Relaxed structures: Co2Pd2Ni5

The outermost plane of Co on both faces of a (100) film of Co2Pd2Ni5 was replaced by Mn, Fe or Pt. The film has 18 atoms in its cell. They relaxed, at the in-plane lattice that an earlier step gave it.

A (100) film of Co2Pd2Ni5, about 10 Å thick (on the ordered crystal's own axes), spin-polarized, relaxed in PBEsol:
18
Lattice="3.5505 0 0 0 5.658 0 0 0 22.7365" pbc="T T F"
Co 1.775 2.523 6.636
Ni 0 1.111 7.185
Ni 1.775 5.161 7.61
Pd 0 3.422 8.093
Ni 1.775 1.717 8.859
Pd 0 0.004 9.42
Ni 1.775 3.936 10.019
Ni 0 2.296 10.561
Co 1.775 0.594 11.107
Co 0 4.491 11.63
Ni 1.775 2.789 12.175
Ni 0 1.149 12.717
Pd 1.775 5.08 13.317
Ni 0 3.368 13.878
Pd 1.775 1.663 14.643
Ni 0 5.582 15.127
Ni 1.775 3.974 15.551
Co 0 2.562 16.1

A (100) film of Co2Pd2Ni5, about 10 Å thick (on the ordered crystal's own axes), with Mn for the outermost Co, spin-polarized, relaxed in PBEsol:
18
Lattice="3.5505 0 0 0 5.658 0 0 0 22.4651" pbc="T T F"
Mn 1.775 2.594 6.329
Ni 0 1.064 7.068
Ni 1.775 5.186 7.501
Pd 0 3.421 7.944
Ni 1.775 1.717 8.706
Pd 0 0.004 9.301
Ni 1.775 3.926 9.882
Ni 0 2.3 10.415
Co 1.775 0.608 10.975
Co 0 4.476 11.49
Ni 1.775 2.785 12.05
Ni 0 1.158 12.583
Pd 1.775 5.081 13.164
Ni 0 3.368 13.759
Pd 1.775 1.664 14.521
Ni 0 5.557 14.964
Ni 1.775 4.021 15.397
Mn 0 2.491 16.136

A (100) film of Co2Pd2Ni5, about 10 Å thick (on the ordered crystal's own axes), with Fe for the outermost Co, spin-polarized, relaxed in PBEsol:
18
Lattice="3.5505 0 0 0 5.658 0 0 0 22.4651" pbc="T T F"
Fe 1.775 2.521 6.46
Ni 0 1.102 7.051
Ni 1.775 5.181 7.478
Pd 0 3.431 7.935
Ni 1.775 1.729 8.713
Pd 0 0.01 9.285
Ni 1.775 3.939 9.883
Ni 0 2.3 10.422
Co 1.775 0.588 10.981
Co 0 4.497 11.484
Ni 1.775 2.785 12.043
Ni 0 1.145 12.582
Pd 1.775 5.075 13.18
Ni 0 3.356 13.752
Pd 1.775 1.654 14.53
Ni 0 5.562 14.987
Ni 1.775 3.983 15.414
Fe 0 2.564 16.005

A (100) film of Co2Pd2Ni5, about 10 Å thick (on the ordered crystal's own axes), with Pt for the outermost Co, spin-polarized, relaxed in PBEsol:
18
Lattice="3.5505 0 0 0 5.658 0 0 0 22.4651" pbc="T T F"
Pt 1.775 2.637 6.308
Ni 0 1.055 7.015
Ni 1.775 5.132 7.449
Pd 0 3.393 8.056
Ni 1.775 1.68 8.701
Pd 0 0.006 9.289
Ni 1.775 3.933 9.888
Ni 0 2.289 10.428
Co 1.775 0.607 10.955
Co 0 4.478 11.51
Ni 1.775 2.796 12.037
Ni 0 1.152 12.578
Pd 1.775 5.079 13.176
Ni 0 3.405 13.764
Pd 1.775 1.692 14.409
Ni 0 5.61 15.016
Ni 1.775 4.03 15.45
Pt 0 2.448 16.157
